Relaxed structures: Ti2SSe3

One point defect at a time was put into Ti2SSe3: S vacancy; Se vacancy (site 2 of 3); H interstitial. The perfect cell has 24 atoms. Its lattice was held, and the atoms relaxed.

A neutral S vacancy in Ti2SSe3 (P3m1), 24-atom cell, relaxed in PBE+D3(BJ) (VASP):
{"group": "P3m1", "cell": {"a": 6.895, "c": 11.604}, "sites": [["S", "3d", 0.3366, 0.1683, 0.8724], ["Se", "1b", "1/3", "2/3", 0.3661], ["Se", "1c", "2/3", "1/3", 0.1377], ["Se", "1c", "2/3", "1/3", 0.6365], ["Se", "3d", 0.1679, 0.3359, 0.6382], ["Se", "3d", 0.1702, 0.3404, 0.1225], ["Se", "3d", 0.3311, 0.1655, 0.3671], ["Ti", "1a", 0, 0, 0.5055], ["Ti", "1a", 0, 0, 0.989], ["Ti", "3d", 0.5001, 0.0002, 0.5015], ["Ti", "3d", 0.5127, 0.0253, 0.9957]]}

A neutral Se vacancy (site 2 of 3) in Ti2SSe3 (P3m1), 24-atom cell, relaxed in PBE+D3(BJ) (VASP):
{"group": "P3m1", "cell": {"a": 6.895, "c": 11.604}, "sites": [["S", "1a", 0, 0, 0.8718], ["S", "3d", 0.5007, 0.0014, 0.8725], ["Se", "1b", "1/3", "2/3", 0.1268], ["Se", "1b", "1/3", "2/3", 0.6449], ["Se", "3d", 0.0043, 0.5021, 0.3677], ["Se", "3d", 0.3287, 0.1644, 0.6344], ["Se", "3d", 0.3312, 0.1656, 0.1281], ["Ti", "1c", "2/3", "1/3", 0.501], ["Ti", "1c", "2/3", "1/3", 0.9913], ["Ti", "3d", 0.1667, 0.3333, 0.9885], ["Ti", "3d", 0.1752, 0.3503, 0.5078]]}

A neutral H interstitial in Ti2SSe3 (P3m1), 24-atom cell, relaxed in PBE+D3(BJ) (VASP):
25
Lattice="6.8949 0 0 -3.4475 5.9712 0 0 0 11.6035" pbc="T T T"
Se 1.724 0.975 1.412
Se 5.171 1.015 1.395
Se 0.006 3.963 1.419
Se 3.442 3.963 1.419
H 5.171 1.921 2.804
Se 1.724 2.926 4.231
Se 5.171 2.901 4.246
Se -0.008 5.909 4.226
Se 3.455 5.909 4.226
Ti 0.011 1.907 5.813
Ti 3.437 1.907 5.813
Ti 1.724 4.888 5.798
Ti -1.724 4.978 5.803
Se 1.724 0.914 7.392
Se 5.171 0.941 7.367
Se -0.004 3.914 7.351
Se 3.451 3.914 7.351
S 1.724 2.991 10.023
S 5.171 2.965 10.058
S 0.014 5.962 10.081
S 3.433 5.962 10.081
Ti 0.014 1.998 11.4
Ti 3.433 1.998 11.4
Ti 1.724 4.879 11.424
Ti -1.724 4.991 11.407
